Relaxed structures: GaAl5P3As3

In GaAl5P3As3, one P atom in 9 (site 1 of 3) was replaced by O or S. All runs used one cell of 36 atoms, in which the atoms and the lattice relaxed.

GaAl5P3As3 (P3m1), relaxed in PBEsol+D3(BJ) (GPAW):
{"group": "P3m1", "cell": {"a": 3.912, "c": 19.173}, "sites": [["Al", "1a", 0, 0, 0.001], ["Al", "1b", "1/3", "2/3", 0.334], ["Al", "1b", "1/3", "2/3", 0.8292], ["Al", "1c", "2/3", "1/3", 0.1624], ["Al", "1c", "2/3", "1/3", 0.6675], ["As", "1b", "1/3", "2/3", 0.4608], ["As", "1b", "1/3", "2/3", 0.9563], ["As", "1c", "2/3", "1/3", 0.2896], ["Ga", "1a", 0, 0, 0.5059], ["P", "1a", 0, 0, 0.1238], ["P", "1a", 0, 0, 0.6291], ["P", "1c", "2/3", "1/3", 0.7905]]}

O substituting for P (site 1 of 3) in GaAl5P3As3 (P3m1), 1 in 9, spin-polarized, relaxed in r2SCAN (VASP):
36
Lattice="0 -6.8662 -0.0544 5.8267 3.4331 0.0272 0 0.153 19.0564" pbc="T T T"
Al 1.972 -3.561 0.055
Al 3.856 -0.128 0.082
As 0 -4.743 0.779
As 1.883 -1.297 0.947
As 3.945 2.136 0.974
Al 0 -4.741 3.203
Al 1.681 -1.208 3.406
Al 4.146 2.225 3.434
P 3.78 -2.357 3.956
P 2.048 1.076 3.983
O 0 -1.6 4.204
Al 0 -2.018 6.036
Al 1.934 -5.556 6.249
Al 3.894 -2.123 6.276
P 1.889 -3.239 6.908
P 3.939 0.194 6.935
P 0 -6.709 6.984
Ga 0 -6.726 9.327
Ga 1.904 -3.259 9.286
Ga 3.924 0.174 9.313
As 0 -4.447 10.182
As 3.858 -4.434 10.158
As 1.97 -1.001 10.185
Al 0 -4.464 12.626
Al 3.878 -4.466 12.613
Al 1.949 -1.033 12.64
As 0 -2.2 13.495
As 3.884 -2.201 13.496
As 1.944 1.233 13.523
Al 3.878 -2.217 15.948
Al 0 -2.239 15.958
Al 1.95 1.216 15.976
P 1.957 -3.387 16.728
P 0 0.041 16.679
P 3.871 0.046 16.755
Al 0 0.009 19.028

O substituting for P (site 1 of 3) in GaAl5P3As3 (P3m1), 1 in 9, spin-polarized, relaxed in PBEsol (VASP) (doubtful):
36
Lattice="0 -6.8491 -0.0418 5.8363 3.4245 0.0209 0 0.1177 19.05" pbc="T T T"
Al 1.988 -3.508 0.057
Al 3.849 -0.084 0.078
As 0 -4.673 0.786
As 1.891 -1.254 0.96
As 3.946 2.171 0.981
Al 0 -4.882 3.183
Al 1.669 -1.212 3.415
Al 4.168 2.213 3.436
P 3.776 -2.348 3.967
P 2.061 1.076 3.988
O 0 -1.722 4.177
Al 0 -2.066 6.037
Al 1.937 -5.568 6.275
Al 3.9 -2.143 6.296
P 1.892 -3.258 6.918
P 3.945 0.166 6.938
P 0 -6.736 6.981
Ga 0 -6.745 9.325
Ga 1.908 -3.28 9.286
Ga 3.929 0.145 9.307
As 0 -4.465 10.174
As 3.864 -4.448 10.156
As 1.973 -1.023 10.177
Al 0 -4.473 12.622
Al 3.886 -4.475 12.613
Al 1.951 -1.051 12.634
As 0 -2.211 13.499
As 3.891 -2.21 13.498
As 1.947 1.214 13.519
Al 3.884 -2.22 15.95
Al 0 -2.242 15.962
Al 1.954 1.205 15.971
P 1.959 -3.385 16.729
P 0 0.038 16.678
P 3.878 0.04 16.75
Al 0 0.007 19.028

S substituting for P (site 1 of 3) in GaAl5P3As3 (P3m1), 1 in 9, spin-polarized, relaxed in r2SCAN (VASP):
{"group": "P31m", "cell": {"a": 6.831, "c": 19.209}, "sites": [["Al", "1a", 0, 0, 0.3352], ["Al", "1a", 0, 0, 0.8379], ["Al", "2b", "1/3", "2/3", 0.3331], ["Al", "2b", "1/3", "2/3", 0.8375], ["Al", "3c", 0, 0.3333, 0.6658], ["Al", "3c", 0, 0.343, 0.1704], ["Al", "3c", 0, 0.6657, 0.9996], ["As", "1a", 0, 0, 0.71], ["As", "2b", "1/3", "2/3", 0.7098], ["As", "3c", 0, 0.3316, 0.0441], ["As", "3c", 0, 0.3338, 0.538], ["Ga", "3c", 0, 0.6677, 0.4939], ["P", "2b", "1/3", "2/3", 0.2103], ["P", "3c", 0, 0.6662, 0.8766], ["P", "3c", 0, 0.6671, 0.3701], ["S", "1a", 0, 0, 0.2098]]}

S substituting for P (site 1 of 3) in GaAl5P3As3 (P3m1), 1 in 9, spin-polarized, relaxed in PBEsol (VASP):
{"group": "P31m", "cell": {"a": 6.829, "c": 19.212}, "sites": [["Al", "1a", 0, 0, 0.3353], ["Al", "1a", 0, 0, 0.838], ["Al", "2b", "1/3", "2/3", 0.3335], ["Al", "2b", "1/3", "2/3", 0.8376], ["Al", "3c", 0, 0.3333, 0.6655], ["Al", "3c", 0, 0.342, 0.1707], ["Al", "3c", 0, 0.6654, 0.9994], ["As", "1a", 0, 0, 0.71], ["As", "2b", "1/3", "2/3", 0.7098], ["As", "3c", 0, 0.3313, 0.0443], ["As", "3c", 0, 0.334, 0.5376], ["Ga", "3c", 0, 0.668, 0.4936], ["P", "2b", "1/3", "2/3", 0.2107], ["P", "3c", 0, 0.6662, 0.8765], ["P", "3c", 0, 0.6671, 0.3702], ["S", "1a", 0, 0, 0.21]]}

S substituting for P (site 1 of 3) in GaAl5P3As3 (P3m1), 1 in 9, spin-polarized, relaxed in PBEsol+D3(BJ) (GPAW):
{"group": "P31m", "cell": {"a": 6.785, "c": 19.066}, "sites": [["Al", "1a", 0, 0, 0.3346], ["Al", "1a", 0, 0, 0.8385], ["Al", "2b", "1/3", "2/3", 0.333], ["Al", "2b", "1/3", "2/3", 0.8379], ["Al", "3c", 0, 0.3332, 0.666], ["Al", "3c", 0, 0.3413, 0.1708], ["Al", "3c", 0, 0.6652, 0.9996], ["As", "1a", 0, 0, 0.7105], ["As", "2b", "1/3", "2/3", 0.7102], ["As", "3c", 0, 0.3311, 0.0443], ["As", "3c", 0, 0.3341, 0.5382], ["Ga", "3c", 0, 0.6681, 0.4936], ["P", "2b", "1/3", "2/3", 0.2101], ["P", "3c", 0, 0.6661, 0.8765], ["P", "3c", 0, 0.667, 0.3692], ["S", "1a", 0, 0, 0.2094]]}
